Magnetic moments of Li3Ba4Co2P6 (Cmcm)

The starting structure is that of Li2Ba4Cd3P6 (Cmcm), with Li replaced by Co, and Cd replaced by Li.

VASP relaxed the atoms and the lattice in PBE, with PBE PAW potentials (Li_sv, P, Co, Ba_sv_GW), a 520 eV cutoff, Gaussian smearing of 0.1 eV and 6×6×2 k-points along the computed cell's own vectors. The spins are collinear and spin–orbit coupling is left out, so no moment has an orbital part. An atom's moment is the part within a sphere round it, so the atoms' moments needn't add up to the cell's. In a test, such moments on V to Ni lay typically 0.2 to 0.4 μB from measured ordered moments. In a test, a search of spin orders like the one below ended with antiparallel spins for three in four known antiferromagnets, and with parallel ones for seven in eight ferromagnets.

Computing times, on virtual CPUs of a shared Intel Xeon server
Method | k-points | Work | Runs | Total CPU time
PBE (VASP) | 6×6×2 | 1 cell of 30 atoms, relaxed | 12 | 31 h
A total includes any relaxation, mostly from another method's geometry, and further runs for band edges, spin states, other properties or references, whose cells and meshes can differ.

A machine-learned potential finds that the relaxed structure, once disturbed, distorts and gains about 8 meV per atom or more. The PBE formation energy is against the pure elements, each relaxed by the same method, and has no fitted corrections. In a test on known compounds, such values lay typically 0.05 eV per atom from measured enthalpies, and over 0.18 in one case of ten. It doesn't show whether the crystal is stable against other compounds.

The crystal is orthorhombic (Cmcm). Its 30-atom cell in POSCAR format:
Li3Ba4Co2P6
1.0
-4.3184 0 0
-2.1592 9.4859 0
0 0 -17.4319
Li P Co Ba
6 12 4 8
Direct
0.3406 0.3188 0.1445
0.6594 0.6812 0.8555
0.3406 0.3188 0.3555
0.6594 0.6812 0.6445
0.6957 0.6087 0.25
0.3043 0.3913 0.75
0.7843 0.4314 0.1369
0.2157 0.5686 0.8631
0.7843 0.4314 0.3631
0.2157 0.5686 0.6369
0.5565 0.887 0.0116
0.4435 0.113 0.9884
0.5565 0.887 0.4884
0.4435 0.113 0.5116
0.4267 0.1466 0.25
0.5733 0.8534 0.75
0.0917 0.8166 0.25
0.9083 0.1834 0.75
0.8422 0.3155 0.25
0.1578 0.6845 0.75
0.5462 0.9076 0.25
0.4538 0.0924 0.75
0.9715 0.0569 0.1188
0.0285 0.9431 0.8812
0.9715 0.0569 0.3812
0.0285 0.9431 0.6188
0.8297 0.3406 0.5769
0.1703 0.6594 0.4231
0.8297 0.3406 0.9231
0.1703 0.6594 0.0769

Spin moments in μB, in the same order of atoms:
PBE: 0.00 0.00 0.00 0.00 0.00 0.00 0.10 0.10 0.10 0.10 0.00 0.00 0.00 0.00 0.02 0.02 −0.08 −0.08 1.80 1.80 −1.53 −1.53 0.00 0.00 0.00 0.00 0.01 0.01 0.01 0.01

Property | Method and value
Net spin moment of the 30-atom cell | PBE gives 1.62 μB
Formation energy | PBE gives −0.694 eV/atom
Volume | PBE gives 23.80 Å³ per atom

In PBE the state given has antiparallel spins that don't cancel, and no gap or one of under 0.1 eV. Its spins started with sizes of 2.5 μB on Co. The crystal was first relaxed from a start with parallel spins, and two other patterns of signs were then tried at that geometry. The lower lay 48 meV per atom of Co below the first state, so it was relaxed in its turn and is the one given. The first had parallel spins, with a net moment of 8.99 μB for this cell. An order that wasn't tried may lie lower. The relaxation kept the symmetry of the atoms and their starting spins. Any distortions of under 0.02 Å were then averaged out.